Relaxed structures: Be3CdO4

Biaxial strain was applied to Be3CdO4 in the (001) plane. Positive strain is tensile. Indices refer to the conventional cell of the ordered crystal (Pm). The atoms and the rest of the lattice relaxed, so that the only stress is the imposed one.

Be3CdO4 (Pm), -1.5% biaxial strain in the (001) plane, relaxed in PBEsol (VASP):
{"group": "Pm", "cell": {"a": 4.493, "b": 2.777, "c": 5.968, "beta": 90.7}, "sites": [["Be", "1a", 0.4726, 0, 0.2788], ["Be", "1b", 0.494, 0.5, 0.6377], ["Be", "1b", 0.9998, 0.5, 0.3424], ["Cd", "1a", 0.0375, 0, 0.8558], ["O", "1a", 0.1316, 0, 0.2132], ["O", "1a", 0.5759, 0, 0.7569], ["O", "1b", 0.147, 0.5, 0.5815], ["O", "1b", 0.6316, 0.5, 0.3336]]}

Be3CdO4 (Pm), +1.5% biaxial strain in the (001) plane, relaxed in PBEsol (VASP):
{"group": "Pm", "cell": {"a": 4.63, "b": 2.861, "c": 5.821, "beta": 91.49}, "sites": [["Be", "1a", 0.4781, 0, 0.2747], ["Be", "1b", 0.0014, 0.5, 0.3422], ["Be", "1b", 0.4883, 0.5, 0.6446], ["Cd", "1a", 0.0263, 0, 0.8539], ["O", "1a", 0.1372, 0, 0.2176], ["O", "1a", 0.575, 0, 0.7536], ["O", "1b", 0.1492, 0.5, 0.5883], ["O", "1b", 0.6345, 0.5, 0.3252]]}

Be3CdO4 (Pm), +3% biaxial strain in the (001) plane, relaxed in PBEsol (VASP):
{"group": "Pm", "cell": {"a": 4.698, "b": 2.903, "c": 5.747, "beta": 91.9}, "sites": [["Be", "1a", 0.4813, 0, 0.2729], ["Be", "1b", 0.003, 0.5, 0.3422], ["Be", "1b", 0.485, 0.5, 0.648], ["Cd", "1a", 0.0198, 0, 0.8529], ["O", "1a", 0.1407, 0, 0.2196], ["O", "1a", 0.5739, 0, 0.7513], ["O", "1b", 0.1497, 0.5, 0.5923], ["O", "1b", 0.6365, 0.5, 0.3208]]}

Be3CdO4 (Pm), +3% biaxial strain in the (001) plane, other dimensions held, relaxed in PBEsol (VASP):
{"group": "Pm", "cell": {"a": 4.699, "b": 2.903, "c": 5.893, "beta": 91.09}, "sites": [["Be", "1a", 0.4775, 0, 0.2786], ["Be", "1b", 0.0024, 0.5, 0.3444], ["Be", "1b", 0.4873, 0.5, 0.6437], ["Cd", "1a", 0.0235, 0, 0.8528], ["O", "1a", 0.1387, 0, 0.2185], ["O", "1a", 0.5765, 0, 0.7467], ["O", "1b", 0.1499, 0.5, 0.5897], ["O", "1b", 0.6342, 0.5, 0.3256]]}
